Relaxed structures: Ti3Pt3Ge2Si

In Ti3Pt3Ge2Si, every Si atom was replaced by C, Sn or Pb. Each began in the structure of Ti3Pt3Ge2Si, and the atoms and the lattice relaxed within its symmetry.

Ti3Pt3Ge2Si (I-4m2), relaxed in r2SCAN (our DFT code):
{"group": "I-4m2", "cell": {"a": 4.185, "c": 17.773}, "sites": [["Ge", "4e", 0, 0, 0.3338], ["Pt", "2d", 0, 0.5, 0.75], ["Pt", "4f", 0, 0.5, 0.0805], ["Si", "2a", 0, 0, 0], ["Ti", "2b", 0, 0, 0.5], ["Ti", "4e", 0, 0, 0.1655]]}

Ti3Pt3Ge2Si (I-4m2), relaxed in PBEsol (our DFT code):
{"group": "I-4m2", "cell": {"a": 4.166, "c": 17.691}, "sites": [["Ge", "4e", 0, 0, 0.3338], ["Pt", "2d", 0, 0.5, 0.75], ["Pt", "4f", 0, 0.5, 0.0806], ["Si", "2a", 0, 0, 0], ["Ti", "2b", 0, 0, 0.5], ["Ti", "4e", 0, 0, 0.1655]]}

Ti3Pt3Ge2Si (I-4m2), relaxed in WC (GPAW):
{"group": "I-4m2", "cell": {"a": 4.173, "c": 17.719}, "sites": [["Ge", "4e", 0, 0, 0.3338], ["Pt", "2d", 0, 0.5, 0.75], ["Pt", "4f", 0, 0.5, 0.0806], ["Si", "2a", 0, 0, 0], ["Ti", "2b", 0, 0, 0.5], ["Ti", "4e", 0, 0, 0.1655]]}

Ti3Pt3Ge2C (I-4m2), relaxed in PBEsol (our DFT code):
{"group": "I-4m2", "cell": {"a": 4.171, "c": 16.764}, "sites": [["C", "2a", 0, 0, 0], ["Ge", "4e", 0, 0, 0.3332], ["Pt", "2d", 0, 0.5, 0.75], ["Pt", "4f", 0, 0.5, 0.076], ["Ti", "2b", 0, 0, 0.5], ["Ti", "4e", 0, 0, 0.1558]]}

Ti3Pt3Ge2C (I-4m2), relaxed in WC (GPAW):
{"group": "I-4m2", "cell": {"a": 4.183, "c": 16.748}, "sites": [["C", "2a", 0, 0, 0], ["Ge", "4e", 0, 0, 0.333], ["Pt", "2d", 0, 0.5, 0.75], ["Pt", "4f", 0, 0.5, 0.076], ["Ti", "2b", 0, 0, 0.5], ["Ti", "4e", 0, 0, 0.1555]]}

Ti3Pt3Ge2Sn (I-4m2), relaxed in PBEsol (our DFT code):
{"group": "I-4m2", "cell": {"a": 4.245, "c": 17.987}, "sites": [["Ge", "4e", 0, 0, 0.3325], ["Pt", "2d", 0, 0.5, 0.75], ["Pt", "4f", 0, 0.5, 0.0886], ["Sn", "2a", 0, 0, 0], ["Ti", "2b", 0, 0, 0.5], ["Ti", "4e", 0, 0, 0.1705]]}

Ti3Pt3Ge2Sn (I-4m2), relaxed in WC (GPAW):
{"group": "I-4m2", "cell": {"a": 4.25, "c": 18.009}, "sites": [["Ge", "4e", 0, 0, 0.3326], ["Pt", "2d", 0, 0.5, 0.75], ["Pt", "4f", 0, 0.5, 0.0885], ["Sn", "2a", 0, 0, 0], ["Ti", "2b", 0, 0, 0.5], ["Ti", "4e", 0, 0, 0.1705]]}

Ti3Pt3Ge2Pb (I-4m2), relaxed in PBEsol (our DFT code):
{"group": "I-4m2", "cell": {"a": 4.264, "c": 18.129}, "sites": [["Ge", "4e", 0, 0, 0.3318], ["Pb", "2a", 0, 0, 0], ["Pt", "2d", 0, 0.5, 0.75], ["Pt", "4f", 0, 0.5, 0.0921], ["Ti", "2b", 0, 0, 0.5], ["Ti", "4e", 0, 0, 0.1719]]}

Ti3Pt3Ge2Pb (I-4m2), relaxed in WC (GPAW):
{"group": "I-4m2", "cell": {"a": 4.269, "c": 18.151}, "sites": [["Ge", "4e", 0, 0, 0.3319], ["Pb", "2a", 0, 0, 0], ["Pt", "2d", 0, 0.5, 0.75], ["Pt", "4f", 0, 0.5, 0.092], ["Ti", "2b", 0, 0, 0.5], ["Ti", "4e", 0, 0, 0.1718]]}
